Relaxed structures: MoSTe

One point defect at a time was put into MoSTe: Mo vacancy (site 2 of 4); Mo vacancy (site 4 of 4); Mo-on-Te antisite (site 2 of 4). The perfect cell has 36 atoms. Its lattice was held, and the atoms relaxed.

A neutral Mo vacancy (site 2 of 4) in MoSTe (P3m1), 36-atom cell, relaxed in rev-vdW-DF2 (VASP):
{"group": "P31m", "cell": {"a": 5.801, "c": 26.346}, "sites": [["Mo", "1a", 0, 0, 0.12], ["Mo", "2b", "1/3", "2/3", 0.1199], ["Mo", "2b", "1/3", "2/3", 0.6106], ["Mo", "3c", 0, 0.6664, 0.8702], ["Mo", "3c", 0, 0.6665, 0.3946], ["S", "1a", 0, 0, 0.4505], ["S", "1a", 0, 0, 0.8127], ["S", "1a", 0, 0, 0.9274], ["S", "2b", "1/3", "2/3", 0.4505], ["S", "2b", "1/3", "2/3", 0.8129], ["S", "2b", "1/3", "2/3", 0.9276], ["S", "3c", 0, 0.6602, 0.5615], ["Te", "1a", 0, 0, 0.3219], ["Te", "2b", "1/3", "2/3", 0.3219], ["Te", "3c", 0, 0.6667, 0.1916], ["Te", "3c", 0, 0.6667, 0.0482], ["Te", "3c", 0, 0.6688, 0.6883]]}

A neutral Mo vacancy (site 4 of 4) in MoSTe (P3m1), 36-atom cell, relaxed in rev-vdW-DF2 (VASP):
{"group": "P31m", "cell": {"a": 5.801, "c": 26.346}, "sites": [["Mo", "1a", 0, 0, 0.6179], ["Mo", "2b", "1/3", "2/3", 0.119], ["Mo", "2b", "1/3", "2/3", 0.6179], ["Mo", "3c", 0, 0.6663, 0.8673], ["Mo", "3c", 0, 0.6663, 0.3958], ["S", "1a", 0, 0, 0.4514], ["S", "1a", 0, 0, 0.8101], ["S", "1a", 0, 0, 0.9245], ["S", "2b", "1/3", "2/3", 0.4515], ["S", "2b", "1/3", "2/3", 0.81], ["S", "2b", "1/3", "2/3", 0.9248], ["S", "3c", 0, 0.6667, 0.5623], ["Te", "1a", 0, 0, 0.3232], ["Te", "2b", "1/3", "2/3", 0.3229], ["Te", "3c", 0, 0.6666, 0.6907], ["Te", "3c", 0, 0.6852, 0.1903], ["Te", "3c", 0, 0.6853, 0.0476]]}

A neutral Mo-on-Te antisite (site 2 of 4) in MoSTe (P3m1), 36-atom cell, relaxed in rev-vdW-DF2 (VASP):
{"group": "P31m", "cell": {"a": 5.801, "c": 26.346}, "sites": [["Mo", "1a", 0, 0, 0.1867], ["Mo", "1a", 0, 0, 0.3936], ["Mo", "1a", 0, 0, 0.8692], ["Mo", "2b", "1/3", "2/3", 0.3928], ["Mo", "2b", "1/3", "2/3", 0.8691], ["Mo", "3c", 0, 0.3089, 0.1216], ["Mo", "3c", 0, 0.3333, 0.6178], ["S", "1a", 0, 0, 0.5619], ["S", "2b", "1/3", "2/3", 0.5619], ["S", "3c", 0, 0.333, 0.8119], ["S", "3c", 0, 0.334, 0.9264], ["S", "3c", 0, 0.3342, 0.4492], ["Te", "1a", 0, 0, 0.0437], ["Te", "1a", 0, 0, 0.6905], ["Te", "2b", "1/3", "2/3", 0.0485], ["Te", "2b", "1/3", "2/3", 0.1936], ["Te", "2b", "1/3", "2/3", 0.6905], ["Te", "3c", 0, 0.3307, 0.3205]]}
